Relaxed structures: Ba3Sr

In Ba3Sr, every Sr atom was replaced by Ca, Y or La. Each began in the structure of Ba3Sr, and the atoms and the lattice relaxed within its symmetry.

Ba3Sr (Cmmm), relaxed in r2SCAN (our DFT code):
{"group": "Cmmm", "cell": {"a": 5.038, "b": 7.047, "c": 14.135}, "sites": [["Ba", "2a", 0, 0, 0], ["Ba", "4l", 0, 0.5, 0.2544], ["Sr", "2d", 0, 0, 0.5]]}

Ba3Sr (Cmmm), relaxed in PBEsol (our DFT code):
{"group": "Cmmm", "cell": {"a": 4.824, "b": 6.842, "c": 13.679}, "sites": [["Ba", "2a", 0, 0, 0], ["Ba", "4l", 0, 0.5, 0.2534], ["Sr", "2d", 0, 0, 0.5]]}

Ba3Sr (Cmmm), relaxed in LDA (VASP):
{"group": "Cmmm", "cell": {"a": 4.66, "b": 6.694, "c": 13.372}, "sites": [["Ba", "2a", 0, 0, 0], ["Ba", "4l", 0, 0.5, 0.2531], ["Sr", "2d", 0, 0, 0.5]]}

Ba3Sr (Cmmm), relaxed in r2SCAN+SOC (our DFT code):
{"group": "Cmmm", "cell": {"a": 5.039, "b": 7.046, "c": 14.132}, "sites": [["Ba", "2a", 0, 0, 0], ["Ba", "4l", 0, 0.5, 0.2544], ["Sr", "2d", 0, 0, 0.5]]}

Ba3Sr (Cmmm), relaxed in MS1 (VASP):
{"group": "Cmmm", "cell": {"a": 5.072, "b": 7.084, "c": 14.213}, "sites": [["Ba", "2a", 0, 0, 0], ["Ba", "4l", 0, 0.5, 0.2538], ["Sr", "2d", 0, 0, 0.5]]}

Ba3Sr (Cmmm), relaxed in HISS (our DFT code):
{"group": "Cmmm", "cell": {"a": 5.18, "b": 7.122, "c": 14.183}, "sites": [["Ba", "2a", 0, 0, 0], ["Ba", "4l", 0, 0.5, 0.2545], ["Sr", "2d", 0, 0, 0.5]]}

Ba3Sr (Cmmm), relaxed in HSE06 (our DFT code):
{"group": "Cmmm", "cell": {"a": 5.123, "b": 7.109, "c": 14.142}, "sites": [["Ba", "2a", 0, 0, 0], ["Ba", "4l", 0, 0.5, 0.2544], ["Sr", "2d", 0, 0, 0.5]]}

Ba3Ca (Cmmm), relaxed in r2SCAN (our DFT code):
{"group": "Cmmm", "cell": {"a": 5.144, "b": 6.77, "c": 13.542}, "sites": [["Ba", "2a", 0, 0, 0], ["Ba", "4l", 0, 0.5, 0.2646], ["Ca", "2d", 0, 0, 0.5]]}

Ba3Ca (Cmmm), relaxed in PBEsol (our DFT code):
{"group": "Cmmm", "cell": {"a": 4.924, "b": 6.597, "c": 13.124}, "sites": [["Ba", "2a", 0, 0, 0], ["Ba", "4l", 0, 0.5, 0.2621], ["Ca", "2d", 0, 0, 0.5]]}

Ba3Ca (Cmmm), relaxed in LDA (VASP):
{"group": "Cmmm", "cell": {"a": 4.698, "b": 6.486, "c": 12.913}, "sites": [["Ba", "2a", 0, 0, 0], ["Ba", "4l", 0, 0.5, 0.2612], ["Ca", "2d", 0, 0, 0.5]]}

Ba3Ca (Cmmm), relaxed in r2SCAN+SOC (our DFT code):
{"group": "Cmmm", "cell": {"a": 5.145, "b": 6.769, "c": 13.539}, "sites": [["Ba", "2a", 0, 0, 0], ["Ba", "4l", 0, 0.5, 0.2646], ["Ca", "2d", 0, 0, 0.5]]}

Ba3Ca (Cmmm), relaxed in MS1 (VASP):
{"group": "Cmmm", "cell": {"a": 5.267, "b": 6.76, "c": 13.538}, "sites": [["Ba", "2a", 0, 0, 0], ["Ba", "4l", 0, 0.5, 0.264], ["Ca", "2d", 0, 0, 0.5]]}

Ba3Y (Cmmm), relaxed in r2SCAN (our DFT code):
{"group": "Cmmm", "cell": {"a": 4.78, "b": 6.586, "c": 13.392}, "sites": [["Ba", "2a", 0, 0, 0], ["Ba", "4l", 0, 0.5, 0.2752], ["Y", "2d", 0, 0, 0.5]]}

Ba3Y (Cmmm), relaxed in PBEsol (our DFT code):
{"group": "Cmmm", "cell": {"a": 4.569, "b": 6.423, "c": 12.96}, "sites": [["Ba", "2a", 0, 0, 0], ["Ba", "4l", 0, 0.5, 0.2726], ["Y", "2d", 0, 0, 0.5]]}

Ba3Y (Cmmm), relaxed in LDA (VASP):
{"group": "Cmmm", "cell": {"a": 4.43, "b": 6.307, "c": 12.705}, "sites": [["Ba", "2a", 0, 0, 0], ["Ba", "4l", 0, 0.5, 0.2718], ["Y", "2d", 0, 0, 0.5]]}

Ba3Y (Cmmm), relaxed in r2SCAN+SOC (our DFT code):
{"group": "Cmmm", "cell": {"a": 4.779, "b": 6.586, "c": 13.392}, "sites": [["Ba", "2a", 0, 0, 0], ["Ba", "4l", 0, 0.5, 0.2752], ["Y", "2d", 0, 0, 0.5]]}

Ba3Y (Cmmm), relaxed in MS1 (VASP):
{"group": "Cmmm", "cell": {"a": 4.8, "b": 6.602, "c": 13.426}, "sites": [["Ba", "2a", 0, 0, 0], ["Ba", "4l", 0, 0.5, 0.275], ["Y", "2d", 0, 0, 0.5]]}

Ba3Y (Cmmm), relaxed in HISS (our DFT code):
{"group": "Cmmm", "cell": {"a": 4.843, "b": 6.685, "c": 13.549}, "sites": [["Ba", "2a", 0, 0, 0], ["Ba", "4l", 0, 0.5, 0.2755], ["Y", "2d", 0, 0, 0.5]]}

Ba3Y (Cmmm), relaxed in HSE06 (our DFT code):
{"group": "Cmmm", "cell": {"a": 4.817, "b": 6.671, "c": 13.467}, "sites": [["Ba", "2a", 0, 0, 0], ["Ba", "4l", 0, 0.5, 0.2758], ["Y", "2d", 0, 0, 0.5]]}

Ba3La (Cmmm), unstable to distortion according to a learned potential, relaxed in PBEsol (our DFT code):
{"group": "Cmmm", "cell": {"a": 4.59, "b": 6.543, "c": 13.206}, "sites": [["Ba", "2a", 0, 0, 0], ["Ba", "4l", 0, 0.5, 0.2661], ["La", "2d", 0, 0, 0.5]]}

Ba3La (Cmmm), unstable to distortion according to a learned potential, relaxed in LDA (VASP):
{"group": "Cmmm", "cell": {"a": 4.464, "b": 6.4, "c": 12.924}, "sites": [["Ba", "2a", 0, 0, 0], ["Ba", "4l", 0, 0.5, 0.2653], ["La", "2d", 0, 0, 0.5]]}

Ba3La (Cmmm), unstable to distortion according to a learned potential, relaxed in r2SCAN+SOC (our DFT code):
{"group": "Cmmm", "cell": {"a": 4.767, "b": 6.802, "c": 13.674}, "sites": [["Ba", "2a", 0, 0, 0], ["Ba", "4l", 0, 0.5, 0.2679], ["La", "2d", 0, 0, 0.5]]}

Ba3La (Cmmm), unstable to distortion according to a learned potential, relaxed in MS1 (VASP):
{"group": "Cmmm", "cell": {"a": 4.799, "b": 6.786, "c": 13.649}, "sites": [["Ba", "2a", 0, 0, 0], ["Ba", "4l", 0, 0.5, 0.269], ["La", "2d", 0, 0, 0.5]]}

Ba3La (Cmmm), unstable to distortion according to a learned potential, relaxed in HISS (our DFT code):
{"group": "Cmmm", "cell": {"a": 4.766, "b": 6.966, "c": 13.921}, "sites": [["Ba", "2a", 0, 0, 0], ["Ba", "4l", 0, 0.5, 0.2682], ["La", "2d", 0, 0, 0.5]]}

Ba3La (Cmmm), unstable to distortion according to a learned potential, relaxed in HSE06 (our DFT code):
{"group": "Cmmm", "cell": {"a": 4.749, "b": 6.919, "c": 13.839}, "sites": [["Ba", "2a", 0, 0, 0], ["Ba", "4l", 0, 0.5, 0.2681], ["La", "2d", 0, 0, 0.5]]}

Ba3La (Cmmm), held on the lattice of Ba3Sr, relaxed in r2SCAN (our DFT code):
{"group": "Cmmm", "cell": {"a": 5.038, "b": 7.047, "c": 14.134}, "sites": [["Ba", "2a", 0, 0, 0], ["Ba", "4l", 0, 0.5, 0.2721], ["La", "2d", 0, 0, 0.5]]}

Ba3La (Cmmm), held on the lattice of Ba3Sr, relaxed in PBEsol (our DFT code):
{"group": "Cmmm", "cell": {"a": 4.824, "b": 6.842, "c": 13.679}, "sites": [["Ba", "2a", 0, 0, 0], ["Ba", "4l", 0, 0.5, 0.2701], ["La", "2d", 0, 0, 0.5]]}

Ba3La (Cmmm), held on the lattice of Ba3Sr, relaxed in LDA (VASP):
{"group": "Cmmm", "cell": {"a": 4.66, "b": 6.693, "c": 13.376}, "sites": [["Ba", "2a", 0, 0, 0], ["Ba", "4l", 0, 0.5, 0.269], ["La", "2d", 0, 0, 0.5]]}

Ba3La (Cmmm), held on the lattice of Ba3Sr, relaxed in r2SCAN+SOC (our DFT code):
{"group": "Cmmm", "cell": {"a": 5.039, "b": 7.046, "c": 14.132}, "sites": [["Ba", "2a", 0, 0, 0], ["Ba", "4l", 0, 0.5, 0.2721], ["La", "2d", 0, 0, 0.5]]}

Ba3La (Cmmm), held on the lattice of Ba3Sr, relaxed in MS1 (VASP):
{"group": "Cmmm", "cell": {"a": 5.07, "b": 7.086, "c": 14.212}, "sites": [["Ba", "2a", 0, 0, 0], ["Ba", "4l", 0, 0.5, 0.2736], ["La", "2d", 0, 0, 0.5]]}

Ba3La (Cmmm), held on the lattice of Ba3Sr, relaxed in HISS (our DFT code):
{"group": "Cmmm", "cell": {"a": 5.17, "b": 7.128, "c": 14.2}, "sites": [["Ba", "2a", 0, 0, 0], ["Ba", "4l", 0, 0.5, 0.2733], ["La", "2d", 0, 0, 0.5]]}

Ba3La (Cmmm), held on the lattice of Ba3Sr, relaxed in HSE06 (our DFT code):
{"group": "Cmmm", "cell": {"a": 5.111, "b": 7.116, "c": 14.159}, "sites": [["Ba", "2a", 0, 0, 0], ["Ba", "4l", 0, 0.5, 0.2733], ["La", "2d", 0, 0, 0.5]]}
